Relaxed structures: SnSi3CGe3

In SnSi3CGe3, one Si atom in 12 (4-fold site) was replaced by In or Bi. All runs used one cell of 32 atoms, in which the atoms and the lattice relaxed.

SnSi3CGe3 (Amm2), relaxed in HSE06:
{"group": "Amm2", "cell": {"a": 3.666, "b": 8.182, "c": 9.953}, "sites": [["C", "2b", 0.5, 0, 0.097], ["Ge", "2b", 0.5, 0, 0.7248], ["Ge", "4d", 0, 0.2389, 0.3627], ["Si", "2a", 0, 0, 0.9901], ["Si", "4e", 0.5, 0.1871, 0.215], ["Sn", "2a", 0, 0, 0.5327]]}

SnSi3CGe3 (Amm2), relaxed in HSE12s:
{"group": "Amm2", "cell": {"a": 3.662, "b": 8.168, "c": 9.958}, "sites": [["C", "2b", 0.5, 0, 0.0981], ["Ge", "2b", 0.5, 0, 0.7226], ["Ge", "4d", 0, 0.24, 0.3627], ["Si", "2a", 0, 0, 0.9912], ["Si", "4e", 0.5, 0.1872, 0.2158], ["Sn", "2a", 0, 0, 0.5311]]}

In substituting for Si (4-fold site) in SnSi3CGe3 (Amm2), 1 in 12, relaxed in PBEsol:
32
Lattice="0 -8.2024 0 7.3645 -4.1012 5.0131 -7.3644 4.1012 5.013" pbc="T T T"
Sn -0.001 -4.101 0.341
Si -1.949 -6.667 2.204
Si 1.949 -6.667 2.204
Si -1.949 -1.535 2.204
Si 1.949 -1.536 2.204
Ge -1.842 -4.101 2.274
Ge 1.84 -4.101 2.274
Ge 0 -6.243 3.563
Ge 0 -1.96 3.563
Ge 3.752 -10.215 3.673
Ge 3.752 -6.19 3.673
Ge -3.752 -2.012 3.673
Ge -3.752 2.012 3.673
Si 0 -4.101 4.85
Si -3.631 -4.101 4.98
Si 3.631 -4.101 4.98
Sn 3.692 -8.203 5.327
Sn -3.693 0 5.328
Sn 0 0 5.292
C -1.849 -4.101 5.916
C 1.849 -4.101 5.917
C -5.222 -4.101 6.124
C 5.222 -4.101 6.124
Si -1.853 -5.632 7.092
Si 1.853 -5.632 7.092
Si -1.853 -2.571 7.092
Si 1.853 -2.571 7.092
Ge 1.819 -8.203 7.242
Ge -1.819 0 7.242
Ge 0 -5.937 8.522
Ge 0 -2.266 8.522
In 0 0 9.928

Bi substituting for Si (4-fold site) in SnSi3CGe3 (Amm2), 1 in 12, relaxed in PBEsol:
{"group": "Imm2", "cell": {"a": 8.16, "b": 15.012, "c": 10.043}, "sites": [["Bi", "2a", 0, 0, 0.0083], ["C", "4d", 0, 0.1607, 0.8835], ["C", "4d", 0, 0.3772, 0.9122], ["Ge", "4c", 0.2047, 0.5, 0.6526], ["Ge", "4c", 0.2356, 0, 0.6519], ["Ge", "4d", 0, 0.1237, 0.2818], ["Ge", "4d", 0, 0.3737, 0.2681], ["Ge", "8e", 0.2453, 0.2564, 0.6318], ["Si", "2b", 0, 0.5, 0.019], ["Si", "4d", 0, 0.2595, 0.0017], ["Si", "8e", 0.184, 0.137, 0.7778], ["Si", "8e", 0.1858, 0.3741, 0.7931], ["Sn", "2a", 0, 0, 0.4732], ["Sn", "2b", 0, 0.5, 0.4541], ["Sn", "4d", 0, 0.254, 0.4656]]}
